Relaxed structures: Li4Zn4As3P

In Li4Zn4As3P, one Zn atom in 8 was replaced by Al, Ag or Cd. All runs used one cell of 24 atoms, in which the atoms and the lattice relaxed.

Al substituting for Zn in Li4Zn4As3P (P-43m), 1 in 8, relaxed in PBEsol (VASP):
{"group": "R3m", "cell": {"a": 8.246, "c": 20.4}, "sites": [["Al", "3a", 0, 0, 0.3789], ["As", "9b", 0.0028, 0.5014, 0.0002], ["As", "9b", 0.1673, 0.3346, 0.8332], ["Li", "3a", 0, 0, 0.1235], ["Li", "3a", 0, 0, 0.6226], ["Li", "9b", 0.0086, 0.5043, 0.6237], ["Li", "9b", 0.1678, 0.3357, 0.4601], ["P", "3a", 0, 0, 0.0002], ["P", "3a", 0, 0, 0.4983], ["Zn", "3a", 0, 0, 0.877], ["Zn", "9b", 0.169, 0.338, 0.2072], ["Zn", "9b", 0.1713, 0.3425, 0.7087]]}

Ag substituting for Zn in Li4Zn4As3P (P-43m), 1 in 8, relaxed in PBEsol (VASP):
{"group": "R3m", "cell": {"a": 8.242, "c": 20.381}, "sites": [["Ag", "3a", 0, 0, 0.879], ["As", "9b", 0.0005, 0.5003, 0.0004], ["As", "9b", 0.1704, 0.3407, 0.8323], ["Li", "3a", 0, 0, 0.1213], ["Li", "3a", 0, 0, 0.6237], ["Li", "9b", 0.0086, 0.5043, 0.6234], ["Li", "9b", 0.1673, 0.3346, 0.4592], ["P", "3a", 0, 0, 0.0026], ["P", "3a", 0, 0, 0.5002], ["Zn", "3a", 0, 0, 0.3774], ["Zn", "9b", 0.1687, 0.3373, 0.2079], ["Zn", "9b", 0.1711, 0.3421, 0.7087]]}

Cd substituting for Zn in Li4Zn4As3P (P-43m), 1 in 8, relaxed in PBEsol (VASP):
{"group": "R3m", "cell": {"a": 8.309, "c": 20.363}, "sites": [["As", "9b", 0.1668, 0.3337, 0.3334], ["As", "9b", 0.1724, 0.3448, 0.8319], ["Cd", "3a", 0, 0, 0.8765], ["Li", "3a", 0, 0, 0.1231], ["Li", "3a", 0, 0, 0.6239], ["Li", "9b", 0.0019, 0.5009, 0.6255], ["Li", "9b", 0.0032, 0.5016, 0.1254], ["P", "3a", 0, 0, 0.0039], ["P", "3a", 0, 0, 0.5002], ["Zn", "3a", 0, 0, 0.3771], ["Zn", "9b", 0.1695, 0.3391, 0.2078], ["Zn", "9b", 0.1696, 0.3392, 0.7077]]}
